Relaxed structures: Au3Ag7

Films of Au3Ag7 were cut with (001) or (100) faces. Each has the bulk's composition, and bare surfaces. Indices refer to the conventional cell of the ordered crystal (P-1). On the cubic axes of the simpler crystal in which Ag and Au aren't told apart, (001) is of the type {110} and (100) is of the type {511}. The in-plane lattice was held at the bulk's, and all atoms relaxed.

Au3Ag7 (C2/m), relaxed in PBEsol (our DFT code):
{"group": "C2/m", "cell": {"a": 14.624, "b": 4.044, "c": 5.779, "beta": 101.74}, "sites": [["Ag", "2a", 0, 0, 0], ["Ag", "4i", 0.0999, 0.5, 0.2999], ["Ag", "4i", 0.0999, 0.5, 0.7995], ["Ag", "4i", 0.2002, 0, 0.5996], ["Au", "2c", 0, 0, 0.5], ["Au", "4i", 0.1997, 0, 0.1006]]}

The (001) surface of Au3Ag7 (C2/m), 14.3 Å film, relaxed in PBEsol (our DFT code):
20
Lattice="5.7783 0.0054 0 -0.004 4.0443 0 0 0 25.8759" pbc="T T F"
Ag 4.255 2.061 6.538
Au 1.368 2.059 6.624
Ag 2.824 0.038 7.876
Ag 5.689 0.041 7.874
Ag 1.363 2.059 9.397
Au 4.254 2.061 9.363
Ag 2.808 0.038 10.778
Ag 5.693 0.041 10.782
Au 1.346 2.059 12.226
Ag 4.243 2.061 12.222
Au 2.798 0.038 13.65
Ag 5.68 0.041 13.654
Ag 1.336 2.059 15.098
Ag 4.229 2.062 15.094
Ag 2.781 0.038 16.479
Au 5.668 0.041 16.513
Ag 1.32 2.059 18
Ag 4.233 2.062 18.002
Au 2.776 0.038 19.252
Ag 5.668 0.041 19.337

The (001) surface of Au3Ag7 (C2/m), 14.3 Å film, relaxed in r2SCAN (VASP):
20
Lattice="5.8468 0.011 0 -0.0002 4.0959 0 0 0 25.8759" pbc="T T F"
Au 1.384 2.085 6.548
Ag 4.305 2.091 6.465
Ag 2.856 0.04 7.81
Ag 5.754 0.046 7.807
Au 4.305 2.091 9.321
Ag 1.381 2.086 9.355
Ag 2.838 0.041 10.751
Ag 5.76 0.046 10.752
Au 1.359 2.086 12.215
Ag 4.294 2.092 12.212
Au 2.837 0.041 13.661
Ag 5.748 0.047 13.664
Ag 1.357 2.087 15.125
Ag 4.282 2.092 15.124
Ag 2.815 0.042 16.521
Au 5.737 0.047 16.555
Ag 1.339 2.087 18.066
Ag 4.288 2.093 18.069
Au 2.811 0.042 19.328
Ag 5.737 0.048 19.411

The (100) surface of Au3Ag7 (C2/m), 7.9 Å film, relaxed in PBEsol (our DFT code):
20
Lattice="7.5886 -0.061 0 -1.0884 5.675 0 0 0 20.0848" pbc="T T F"
Ag 6.501 1.187 6.653
Ag 5.976 4.007 6.667
Ag 3.255 3.505 7.342
Au 3.838 0.69 7.376
Ag 1.162 0.196 8.006
Au 0.598 3.011 8.051
Ag 5.447 2.463 8.907
Au 4.913 5.28 8.897
Ag 2.695 1.938 9.666
Ag 2.164 4.786 9.65
Ag 0.04 1.449 10.434
Ag -0.491 4.298 10.419
Au 4.88 0.894 11.188
Ag 4.346 3.712 11.178
Au 1.606 3.224 12.034
Ag 2.131 0.364 12.079
Ag 6.538 2.67 12.743
Au 5.955 5.484 12.709
Ag 3.817 2.167 13.418
Ag 3.292 4.987 13.432

The (100) surface of Au3Ag7 (C2/m), 7.9 Å film, relaxed in r2SCAN (VASP):
20
Lattice="7.6877 -0.0616 0 -1.1025 5.7421 0 0 0 20.0848" pbc="T T F"
Ag 6.588 1.197 6.621
Ag 6.06 4.05 6.633
Au 3.893 0.706 7.334
Ag 3.301 3.55 7.307
Ag 1.187 0.198 7.972
Au 0.614 3.042 8.02
Ag 5.517 2.49 8.898
Au 4.982 5.335 8.887
Ag 2.194 4.846 9.641
Ag 2.725 1.959 9.665
Ag 0.039 1.463 10.443
Ag -0.492 4.35 10.42
Au 4.939 0.912 11.197
Ag 4.404 3.758 11.187
Ag 2.149 0.369 12.113
Au 1.62 3.267 12.065
Ag 6.62 2.698 12.777
Au 6.029 5.541 12.751
Ag 3.861 2.197 13.452
Ag 3.333 5.05 13.464
